Relaxed structures: VIrGa

Films of VIrGa with (10-10) faces were cut to different thicknesses. Each has the bulk's composition, and bare surfaces. Indices refer to the conventional cell of the ordered crystal (P-62m). The in-plane lattice was held at the bulk's, and all atoms relaxed.

VIrGa (P-62m), relaxed in PBEsol:
{"group": "P-62m", "cell": {"a": 7.175, "c": 2.781}, "sites": [["Ga", "3g", 0, 0.7017, 0.5], ["Ir", "1a", 0, 0, 0], ["Ir", "2d", "1/3", "2/3", 0.5], ["V", "3f", 0, 0.3656, 0]]}

VIrGa (P-62m), relaxed in r2SCAN+rVV10:
{"group": "P-62m", "cell": {"a": 7.186, "c": 2.786}, "sites": [["Ga", "3g", 0, 0.7016, 0.5], ["Ir", "1a", 0, 0, 0], ["Ir", "2d", "1/3", "2/3", 0.5], ["V", "3f", 0, 0.3652, 0]]}

The (10-10) surface of VIrGa (P-62m), 6.2 Å film, spin-polarized, relaxed in r2SCAN:
9
Lattice="7.2038 0 0 0 2.7957 0 0 0 17.544" pbc="T T F"
V 4.962 0 6.607
Ga 2.549 1.398 6.611
Ir 0.015 1.398 6.861
V 1.017 0 8.772
Ir 3.481 0 8.772
Ga 5.664 1.398 8.772
Ir 0.015 1.398 10.683
V 4.962 0 10.937
Ga 2.549 1.398 10.933

The (10-10) surface of VIrGa (P-62m), 6.2 Å film, spin-polarized, relaxed in PBEsol:
9
Lattice="7.1752 0 0 0 2.781 0 0 0 17.544" pbc="T T F"
V 4.944 0 6.647
Ga 2.532 1.391 6.613
Ir 7.162 1.391 6.844
V 1.029 0 8.772
Ir 3.492 0 8.772
Ga 5.667 1.391 8.772
Ir 7.162 1.391 10.7
V 4.944 0 10.897
Ga 2.532 1.391 10.931

The (10-10) surface of VIrGa (P-62m), 6.2 Å film, spin-polarized, relaxed in r2SCAN+rVV10:
9
Lattice="7.1855 0 0 0 2.7862 0 0 0 17.544" pbc="T T F"
V 4.949 0 6.611
Ga 2.543 1.393 6.612
Ir 0.014 1.393 6.86
V 1.011 0 8.772
Ir 3.472 0 8.772
Ga 5.653 1.393 8.772
Ir 0.014 1.393 10.685
V 4.949 0 10.933
Ga 2.543 1.393 10.932

The (10-10) surface of VIrGa (P-62m), 12.4 Å film, relaxed in r2SCAN:
18
Lattice="7.2038 0 0 0 2.7957 0 0 0 23.7579" pbc="T T F"
Ga 2.511 1.398 6.547
V 4.934 0 6.671
Ir 7.151 1.398 6.832
V 1.019 0 8.701
Ir 3.564 0 8.68
Ga 5.722 1.398 8.851
Ga 2.561 1.398 10.617
Ir 0.03 1.398 10.826
V 4.925 0 11.073
V 1.324 0 12.685
Ir 3.632 1.398 12.932
Ga 6.163 1.398 13.141
Ga 2.12 1.398 14.907
V 4.621 0 15.057
Ir 7.166 0 15.078
Ir 3.549 1.398 16.926
V 1.332 0 17.087
Ga 6.112 1.398 17.211

The (10-10) surface of VIrGa (P-62m), 12.4 Å film, relaxed in PBEsol:
18
Lattice="7.1752 0 0 0 2.781 0 0 0 23.7579" pbc="T T F"
Ga 2.508 1.391 6.567
V 4.931 0 6.694
Ir 7.133 1.391 6.847
V 1.008 0 8.719
Ir 3.54 0 8.691
Ga 5.694 1.391 8.86
Ga 2.547 1.391 10.623
Ir 0.025 1.391 10.83
V 4.902 0 11.078
V 1.315 0 12.68
Ir 3.612 1.391 12.928
Ga 6.134 1.391 13.135
Ga 2.107 1.391 14.898
V 4.596 0 15.039
Ir 7.128 0 15.067
Ir 3.546 1.391 16.911
V 1.343 0 17.064
Ga 6.095 1.391 17.19

The (10-10) surface of VIrGa (P-62m), 12.4 Å film, relaxed in r2SCAN+rVV10:
18
Lattice="7.1855 0 0 0 2.7862 0 0 0 23.7579" pbc="T T F"
Ga 2.505 1.393 6.561
V 4.922 0 6.678
Ir 7.134 1.393 6.839
V 1.017 0 8.71
Ir 3.555 0 8.69
Ga 5.71 1.393 8.855
Ga 2.553 1.393 10.622
Ir 0.028 1.393 10.828
V 4.911 0 11.073
V 1.319 0 12.685
Ir 3.621 1.393 12.929
Ga 6.145 1.393 13.136
Ga 2.117 1.393 14.903
V 4.609 0 15.048
Ir 7.147 0 15.068
Ir 3.542 1.393 16.919
V 1.329 0 17.08
Ga 6.098 1.393 17.197

The (10-10) surface of VIrGa (P-62m), 18.6 Å film, relaxed in r2SCAN:
27
Lattice="7.2038 0 0 0 2.7957 0 0 0 29.9718" pbc="T T F"
Ga 2.514 1.398 6.543
V 4.939 0 6.658
Ir 7.154 1.398 6.821
V 1.021 0 8.691
Ir 3.572 0 8.673
Ga 5.731 1.398 8.841
Ga 2.543 1.398 10.597
Ir 0.024 1.398 10.827
V 4.906 0 11.048
V 1.331 0 12.698
Ir 3.603 1.398 12.916
Ga 6.139 1.398 13.117
V 4.57 0 14.986
Ir 7.194 0 14.986
Ga 2.136 1.398 14.986
Ga 6.139 1.398 16.855
Ir 3.603 1.398 17.056
V 1.331 0 17.274
V 4.906 0 18.924
Ir 0.024 1.398 19.144
Ga 2.543 1.398 19.375
Ga 5.731 1.398 21.131
V 1.021 0 21.281
Ir 3.572 0 21.299
Ir 7.154 1.398 23.151
V 4.939 0 23.313
Ga 2.514 1.398 23.429

The (10-10) surface of VIrGa (P-62m), 18.6 Å film, relaxed in PBEsol:
27
Lattice="7.1752 0 0 0 2.781 0 0 0 29.9718" pbc="T T F"
Ga 2.513 1.391 6.574
V 4.937 0 6.696
Ir 7.138 1.391 6.85
V 1.011 0 8.723
Ir 3.551 0 8.696
Ga 5.704 1.391 8.863
Ga 2.531 1.391 10.615
Ir 0.02 1.391 10.845
V 4.885 0 11.067
V 1.323 0 12.705
Ir 3.585 1.391 12.925
Ga 6.111 1.391 13.123
V 4.547 0 14.986
Ir 7.161 0 14.986
Ga 2.125 1.391 14.986
Ga 6.111 1.391 16.849
Ir 3.585 1.391 17.047
V 1.323 0 17.267
V 4.885 0 18.905
Ir 0.02 1.391 19.127
Ga 2.531 1.391 19.357
Ga 5.704 1.391 21.108
V 1.011 0 21.248
Ir 3.551 0 21.276
Ir 7.138 1.391 23.122
V 4.937 0 23.276
Ga 2.513 1.391 23.398

The (10-10) surface of VIrGa (P-62m), 18.6 Å film, relaxed in r2SCAN+rVV10:
27
Lattice="7.1855 0 0 0 2.7862 0 0 0 29.9718" pbc="T T F"
Ga 2.508 1.393 6.564
V 4.926 0 6.674
Ir 7.136 1.393 6.837
V 1.018 0 8.709
Ir 3.562 0 8.69
Ga 5.717 1.393 8.853
Ga 2.536 1.393 10.61
Ir 0.023 1.393 10.837
V 4.893 0 11.056
V 1.326 0 12.705
Ir 3.594 1.393 12.921
Ga 6.123 1.393 13.12
V 4.56 0 14.986
Ir 7.176 0 14.986
Ga 2.133 1.393 14.986
Ga 6.123 1.393 16.852
Ir 3.594 1.393 17.051
V 1.326 0 17.267
V 4.893 0 18.916
Ir 0.023 1.393 19.135
Ga 2.536 1.393 19.362
Ga 5.717 1.393 21.118
V 1.018 0 21.263
Ir 3.562 0 21.282
Ir 7.136 1.393 23.135
V 4.926 0 23.298
Ga 2.508 1.393 23.408
